Relaxed structures: Ru2Ir5Co5

The amount of Pt in Ru2Ir5Co5 was varied, by putting it in place of one Ir atom (site 1 of 5) in cells of 36 and 12 atoms. In each cell the atoms and the lattice relaxed.

Pt substituting for Ir (site 1 of 5) in Ru2Ir5Co5 (P3m1), 6.67% Pt, spin-polarized, relaxed in PBEsol:
{"group": "P31m", "cell": {"a": 4.602, "c": 24.806}, "sites": [["Co", "1a", 0, 0, 0.3722], ["Co", "1a", 0, 0, 0.533], ["Co", "1a", 0, 0, 0.8783], ["Co", "2b", "1/3", "2/3", 0.3722], ["Co", "2b", "1/3", "2/3", 0.533], ["Co", "2b", "1/3", "2/3", 0.8781], ["Co", "3c", 0, 0.3365, 0.2966], ["Co", "3c", 0, 0.338, 0.1285], ["Ir", "1a", 0, 0, 0.7053], ["Ir", "2b", "1/3", "2/3", 0.2125], ["Ir", "2b", "1/3", "2/3", 0.7054], ["Ir", "3c", 0, 0.3332, 0.9612], ["Ir", "3c", 0, 0.3333, 0.6151], ["Ir", "3c", 0, 0.3333, 0.7959], ["Pt", "1a", 0, 0, 0.2125], ["Ru", "1a", 0, 0, 0.0487], ["Ru", "2b", "1/3", "2/3", 0.0484], ["Ru", "3c", 0, 0.3333, 0.453]]}

Pt substituting for Ir (site 1 of 5) in Ru2Ir5Co5 (P3m1), 6.67% Pt, spin-polarized, relaxed in r2SCAN (doubtful):
{"group": "P31m", "cell": {"a": 4.622, "c": 25.225}, "sites": [["Co", "1a", 0, 0, 0.3706], ["Co", "1a", 0, 0, 0.5341], ["Co", "1a", 0, 0, 0.8776], ["Co", "2b", "1/3", "2/3", 0.3709], ["Co", "2b", "1/3", "2/3", 0.5341], ["Co", "2b", "1/3", "2/3", 0.8776], ["Co", "3c", 0, 0.3374, 0.1282], ["Co", "3c", 0, 0.3375, 0.2968], ["Ir", "1a", 0, 0, 0.7061], ["Ir", "2b", "1/3", "2/3", 0.2118], ["Ir", "2b", "1/3", "2/3", 0.706], ["Ir", "3c", 0, 0.3334, 0.796], ["Ir", "3c", 0, 0.3334, 0.6162], ["Ir", "3c", 0, 0.3335, 0.961], ["Pt", "1a", 0, 0, 0.2123], ["Ru", "1a", 0, 0, 0.0475], ["Ru", "2b", "1/3", "2/3", 0.0475], ["Ru", "3c", 0, 0.3332, 0.4539]]}

Pt substituting for Ir (site 1 of 5) in Ru2Ir5Co5 (P3m1), 20% Pt, spin-polarized, relaxed in PBEsol:
12
Lattice="-1.3302 2.304 0 -1.3302 -2.304 0 0 0 24.8817" pbc="T T T"
Ru -1.33 -0.768 1.17
Co -1.33 0.768 3.158
Pt -1.33 -0.768 5.293
Co -1.33 0.768 7.424
Co -1.33 -0.768 9.287
Ru -1.33 0.768 11.296
Co -1.33 -0.768 13.282
Ir -1.33 0.768 15.316
Ir -1.33 -0.768 17.551
Ir -1.33 0.768 19.792
Co -1.33 -0.768 21.829
Ir -1.33 0.768 23.89

Pt substituting for Ir (site 1 of 5) in Ru2Ir5Co5 (P3m1), 20% Pt, spin-polarized, relaxed in r2SCAN (doubtful):
12
Lattice="-1.3363 2.3146 0 -1.3363 -2.3146 0 0 0 25.2687" pbc="T T T"
Ru -1.336 -0.772 1.172
Co -1.336 0.772 3.201
Pt -1.336 -0.772 5.368
Co -1.336 0.772 7.538
Co -1.336 -0.772 9.399
Ru -1.336 0.772 11.491
Co -1.336 -0.772 13.512
Ir -1.336 0.772 15.578
Ir -1.336 -0.772 17.839
Ir -1.336 0.772 20.099
Co -1.336 -0.772 22.155
Ir -1.336 0.772 24.261
